Relaxed structures: MgLaGa2Al

One point defect at a time was put into MgLaGa2Al: Mg vacancy; Al-on-Mg antisite. The perfect cell has 25 atoms. Its lattice was held, and the atoms relaxed.

MgLaGa2Al (I-4m2), relaxed in r2SCAN+D4+SOC:
{"group": "I-4m2", "cell": {"a": 4.342, "c": 11.211}, "sites": [["Al", "2c", 0, 0.5, 0.25], ["Ga", "4e", 0, 0, 0.3891], ["La", "2a", 0, 0, 0], ["Mg", "2d", 0, 0.5, 0.75]]}

A neutral Mg vacancy in MgLaGa2Al (I-4m2), 25-atom cell, relaxed in r2SCAN:
{"group": "I-4", "cell": {"a": 9.745, "c": 11.256}, "sites": [["Al", "2c", 0, 0.5, 0.25], ["Al", "8g", 0.1004, 0.1979, 0.749], ["Ga", "4e", 0, 0, 0.1125], ["Ga", "8g", 0.0876, 0.6733, 0.6242], ["Ga", "8g", 0.0967, 0.7014, 0.3958], ["La", "2b", 0, 0, 0.5], ["La", "8g", 0.1004, 0.7015, 0.9978], ["Mg", "8g", 0.1039, 0.2019, 0.2518]]}

A neutral Mg vacancy in MgLaGa2Al (I-4m2), 25-atom cell, relaxed in PBEsol:
{"group": "I-4", "cell": {"a": 9.632, "c": 11.257}, "sites": [["Al", "2c", 0, 0.5, 0.25], ["Al", "8g", 0.1016, 0.1949, 0.7472], ["Ga", "4e", 0, 0, 0.1119], ["Ga", "8g", 0.0825, 0.6615, 0.6295], ["Ga", "8g", 0.095, 0.7004, 0.4002], ["La", "2b", 0, 0, 0.5], ["La", "8g", 0.1018, 0.7039, 0.9993], ["Mg", "8g", 0.1059, 0.2025, 0.2527]]}

A neutral Mg vacancy in MgLaGa2Al (I-4m2), 25-atom cell, relaxed in r2SCAN+D4+SOC:
{"group": "I-4", "cell": {"a": 9.71, "c": 11.211}, "sites": [["Al", "2c", 0, 0.5, 0.25], ["Al", "8g", 0.1005, 0.1977, 0.7489], ["Ga", "4e", 0, 0, 0.1124], ["Ga", "8g", 0.0874, 0.6728, 0.6246], ["Ga", "8g", 0.0967, 0.7014, 0.3961], ["La", "2b", 0, 0, 0.5], ["La", "8g", 0.1004, 0.7016, 0.9978], ["Mg", "8g", 0.104, 0.202, 0.2519]]}

A neutral Al-on-Mg antisite in MgLaGa2Al (I-4m2), 25-atom cell, relaxed in r2SCAN:
{"group": "I-4", "cell": {"a": 9.745, "c": 11.256}, "sites": [["Al", "2c", 0, 0.5, 0.25], ["Al", "2d", 0, 0.5, 0.75], ["Al", "8g", 0.1003, 0.199, 0.7492], ["Ga", "4e", 0, 0, 0.1111], ["Ga", "8g", 0.0978, 0.6999, 0.3915], ["Ga", "8g", 0.0991, 0.6965, 0.6152], ["La", "2b", 0, 0, 0.5], ["La", "8g", 0.1001, 0.6994, 0.998], ["Mg", "8g", 0.1003, 0.202, 0.2491]]}

A neutral Al-on-Mg antisite in MgLaGa2Al (I-4m2), 25-atom cell, relaxed in PBEsol:
{"group": "I-4", "cell": {"a": 9.632, "c": 11.257}, "sites": [["Al", "2c", 0, 0.5, 0.25], ["Al", "2d", 0, 0.5, 0.75], ["Al", "8g", 0.1001, 0.1991, 0.7491], ["Ga", "4e", 0, 0, 0.1099], ["Ga", "8g", 0.0981, 0.7, 0.3924], ["Ga", "8g", 0.0993, 0.6966, 0.6135], ["La", "2b", 0, 0, 0.5], ["La", "8g", 0.0999, 0.6993, 0.998], ["Mg", "8g", 0.1003, 0.2018, 0.2493]]}

A neutral Al-on-Mg antisite in MgLaGa2Al (I-4m2), 25-atom cell, relaxed in r2SCAN+D4+SOC:
{"group": "I-4", "cell": {"a": 9.71, "c": 11.211}, "sites": [["Al", "2c", 0, 0.5, 0.25], ["Al", "2d", 0, 0.5, 0.75], ["Al", "8g", 0.1004, 0.1988, 0.7491], ["Ga", "4e", 0, 0, 0.1111], ["Ga", "8g", 0.0978, 0.6998, 0.3915], ["Ga", "8g", 0.0992, 0.6966, 0.6152], ["La", "2b", 0, 0, 0.5], ["La", "8g", 0.1001, 0.6994, 0.998], ["Mg", "8g", 0.1002, 0.202, 0.2492]]}
